Relaxed structures: SrNi4O8

In SrNi4O8, one O atom in 16 (site 1 of 2) was replaced by Be, B or Si. All runs used one cell of 26 atoms, in which the atoms and the lattice relaxed.

SrNi4O8 (R-3m), spin-polarized, relaxed in HISS:
{"group": "R-3m", "cell": {"a": 5.611, "c": 17.887}, "sites": [["Ni", "3b", 0, 0, 0.5], ["Ni", "9d", 0, 0.5, 0.5], ["O", "6c", 0, 0, 0.2187], ["O", "18h", 0.0243, 0.5121, 0.7791], ["Sr", "3a", 0, 0, 0]]}

SrNi4O8 (R-3m), spin-polarized, relaxed in HSE06:
{"group": "R-3m", "cell": {"a": 5.645, "c": 17.904}, "sites": [["Ni", "3b", 0, 0, 0.5], ["Ni", "9d", 0, 0.5, 0.5], ["O", "6c", 0, 0, 0.2191], ["O", "18h", 0.0229, 0.5115, 0.7786], ["Sr", "3a", 0, 0, 0]]}

Be substituting for O (site 1 of 2) in SrNi4O8 (R-3m), 1 in 16, spin-polarized, relaxed in PBEsol:
26
Lattice="-5.7528 -0.0174 -0.6209 2.8613 -4.8947 0.3039 -1.5289 -1.6267 11.4772" pbc="T T T"
Sr -1.465 -0.131 -0.091
Be -1.641 -4.82 1.36
O -3.261 -0.687 1.571
O -1.691 -3.362 1.837
O 1.218 -3.261 1.87
O -0.072 -0.672 1.911
Ni -4.659 -1.677 2.464
Ni -3.291 -4.013 2.659
Ni -0.297 -4.002 2.98
Ni -1.809 -1.609 2.985
O -3.443 -2.453 3.622
O -0.346 -2.441 3.951
O 0.978 -4.759 4.091
Sr -4.987 -3.236 5.406
O -5.405 -1.634 7.285
O -3.881 -4.144 7.492
O -2.454 -1.714 7.646
O -0.863 -4.064 7.732
Ni -3.983 -2.497 8.407
Ni -2.552 -4.945 8.556
Ni -1.104 -2.489 8.719
Ni 0.326 -4.936 8.88
O -5.508 -3.271 9.179
O -4.231 -5.834 9.402
O -2.558 -3.364 9.523
O -1.231 -5.75 9.633

Be substituting for O (site 1 of 2) in SrNi4O8 (R-3m), 1 in 16, spin-polarized, relaxed in r2SCAN:
26
Lattice="-5.7712 -0.0041 -0.6186 2.8804 -4.9013 0.3159 -1.5476 -1.6545 11.5972" pbc="T T T"
Sr -1.471 -0.144 -0.122
Be -1.641 -4.836 1.379
O -3.285 -0.685 1.603
O -1.693 -3.389 1.876
O 1.225 -3.277 1.905
O -0.072 -0.683 1.951
Ni -4.675 -1.686 2.499
Ni -3.308 -4.009 2.699
Ni -0.287 -4.007 3.02
Ni -1.807 -1.613 2.961
O -3.459 -2.451 3.657
O -0.339 -2.45 3.99
O 0.984 -4.757 4.131
Sr -5.003 -3.218 5.502
O -5.481 -1.62 7.345
O -3.907 -4.151 7.598
O -2.459 -1.733 7.742
O -0.859 -4.083 7.826
Ni -4.004 -2.509 8.507
Ni -2.562 -4.96 8.663
Ni -1.115 -2.508 8.819
Ni 0.324 -4.957 8.985
O -5.543 -3.275 9.286
O -4.255 -5.845 9.522
O -1.226 -5.773 9.741
O -2.523 -3.401 9.667

Be substituting for O (site 1 of 2) in SrNi4O8 (R-3m), 1 in 16, spin-polarized, relaxed in HISS:
26
Lattice="-5.7688 -0.0095 -0.6366 2.8748 -4.8703 0.3216 -1.5176 -1.6389 11.6443" pbc="T T T"
Sr -1.453 -0.16 -0.086
Be -1.639 -4.814 1.408
O -3.252 -0.628 1.604
O -1.696 -3.373 1.912
O 1.223 -3.289 1.919
O -0.086 -0.621 1.965
Ni -4.672 -1.675 2.532
Ni -3.338 -3.943 2.667
Ni -0.253 -3.945 3.004
Ni -1.805 -1.599 2.991
O -3.416 -2.479 3.715
O -0.396 -2.481 4.042
O 0.983 -4.69 4.13
Sr -5.01 -3.186 5.453
O -5.455 -1.625 7.394
O -3.913 -4.131 7.644
O -2.406 -1.696 7.793
O -0.824 -4.057 7.872
Ni -3.975 -2.502 8.522
Ni -2.537 -4.936 8.684
Ni -1.089 -2.497 8.844
Ni 0.348 -4.932 9.009
O -5.54 -3.299 9.264
O -4.243 -5.824 9.511
O -1.167 -5.747 9.731
O -2.493 -3.378 9.652

B substituting for O (site 1 of 2) in SrNi4O8 (R-3m), 1 in 16, spin-polarized, relaxed in PBEsol (doubtful):
{"group": "R3m", "cell": {"a": 5.746, "c": 35.169}, "sites": [["B", "3a", 0, 0, 0.8657], ["Ni", "3a", 0, 0, 0.4089], ["Ni", "3a", 0, 0, 0.6027], ["Ni", "9b", 0, 0.5, 0.4091], ["Ni", "9b", 0.184, 0.3681, 0.9035], ["O", "3a", 0, 0, 0.0514], ["O", "3a", 0, 0, 0.2031], ["O", "3a", 0, 0, 0.7668], ["O", "9b", 0.0132, 0.5066, 0.0478], ["O", "9b", 0.0239, 0.5119, 0.9371], ["O", "9b", 0.1739, 0.3478, 0.1035], ["O", "9b", 0.1956, 0.3911, 0.5368], ["Sr", "3a", 0, 0, 0.3255], ["Sr", "3a", 0, 0, 0.4934]]}

B substituting for O (site 1 of 2) in SrNi4O8 (R-3m), 1 in 16, spin-polarized, relaxed in r2SCAN (doubtful):
{"group": "R3m", "cell": {"a": 5.764, "c": 35.44}, "sites": [["B", "3a", 0, 0, 0.8706], ["Ni", "3a", 0, 0, 0.1225], ["Ni", "3a", 0, 0, 0.3262], ["Ni", "9b", 0.0303, 0.5151, 0.1646], ["Ni", "9b", 0.1667, 0.3334, 0.6594], ["O", "3a", 0, 0, 0.5303], ["O", "3a", 0, 0, 0.6836], ["O", "3a", 0, 0, 0.9685], ["O", "9b", 0.017, 0.5085, 0.9651], ["O", "9b", 0.0598, 0.5299, 0.5322], ["O", "9b", 0.1741, 0.3481, 0.0208], ["O", "9b", 0.1758, 0.3516, 0.1306], ["Sr", "3a", 0, 0, 0.241], ["Sr", "3a", 0, 0, 0.4094]]}

B substituting for O (site 1 of 2) in SrNi4O8 (R-3m), 1 in 16, spin-polarized, relaxed in HISS (doubtful):
{"group": "R3m", "cell": {"a": 5.768, "c": 35.334}, "sites": [["B", "3a", 0, 0, 0.1345], ["Ni", "3a", 0, 0, 0.6791], ["Ni", "3a", 0, 0, 0.8831], ["Ni", "9b", 0.0004, 0.5002, 0.6794], ["Ni", "9b", 0.1826, 0.3651, 0.1738], ["O", "3a", 0, 0, 0.0357], ["O", "3a", 0, 0, 0.323], ["O", "3a", 0, 0, 0.4756], ["O", "9b", 0.0187, 0.5094, 0.2085], ["O", "9b", 0.0193, 0.5096, 0.3183], ["O", "9b", 0.1772, 0.3543, 0.3733], ["O", "9b", 0.198, 0.396, 0.8069], ["Sr", "3a", 0, 0, 0.5963], ["Sr", "3a", 0, 0, 0.7647]]}

B substituting for O (site 1 of 2) in SrNi4O8 (R-3m), 1 in 16, spin-polarized, relaxed in HSE06 (doubtful):
{"group": "R3m", "cell": {"a": 5.784, "c": 35.473}, "sites": [["B", "3a", 0, 0, 0.1361], ["Ni", "3a", 0, 0, 0.3877], ["Ni", "3a", 0, 0, 0.5917], ["Ni", "9b", 0.0307, 0.5154, 0.4302], ["Ni", "9b", 0.1668, 0.3336, 0.9248], ["O", "3a", 0, 0, 0.2348], ["O", "3a", 0, 0, 0.7953], ["O", "3a", 0, 0, 0.9482], ["O", "9b", 0.0203, 0.5101, 0.2307], ["O", "9b", 0.0617, 0.5308, 0.7975], ["O", "9b", 0.1758, 0.3515, 0.2861], ["O", "9b", 0.176, 0.352, 0.3955], ["Sr", "3a", 0, 0, 0.5063], ["Sr", "3a", 0, 0, 0.6745]]}

Si substituting for O (site 1 of 2) in SrNi4O8 (R-3m), 1 in 16, spin-polarized, relaxed in PBEsol:
{"group": "R3m", "cell": {"a": 5.643, "c": 35.77}, "sites": [["Ni", "3a", 0, 0, 0.2635], ["Ni", "3a", 0, 0, 0.7439], ["Ni", "9b", 0.006, 0.503, 0.2645], ["Ni", "9b", 0.0122, 0.5061, 0.7629], ["O", "3a", 0, 0, 0.4062], ["O", "3a", 0, 0, 0.6311], ["O", "3a", 0, 0, 0.8592], ["O", "9b", 0.0108, 0.5054, 0.6227], ["O", "9b", 0.1711, 0.3422, 0.2377], ["O", "9b", 0.1734, 0.3468, 0.4634], ["O", "9b", 0.1827, 0.3653, 0.7335], ["Si", "3a", 0, 0, 0.815], ["Sr", "3a", 0, 0, 0.0105], ["Sr", "3a", 0, 0, 0.5169]]}

Si substituting for O (site 1 of 2) in SrNi4O8 (R-3m), 1 in 16, spin-polarized, relaxed in r2SCAN (doubtful):
{"group": "R3m", "cell": {"a": 5.701, "c": 35.738}, "sites": [["Ni", "3a", 0, 0, 0.2552], ["Ni", "3a", 0, 0, 0.7369], ["Ni", "9b", 0.0042, 0.5021, 0.2371], ["Ni", "9b", 0.1706, 0.3412, 0.0693], ["O", "3a", 0, 0, 0.1393], ["O", "3a", 0, 0, 0.3699], ["O", "3a", 0, 0, 0.5973], ["O", "9b", 0.0091, 0.5045, 0.0959], ["O", "9b", 0.0196, 0.5098, 0.8687], ["O", "9b", 0.0289, 0.5144, 0.5995], ["O", "9b", 0.1729, 0.3458, 0.7115], ["Si", "3a", 0, 0, 0.1834], ["Sr", "3a", 0, 0, 0.4832], ["Sr", "3a", 0, 0, 0.9882]]}
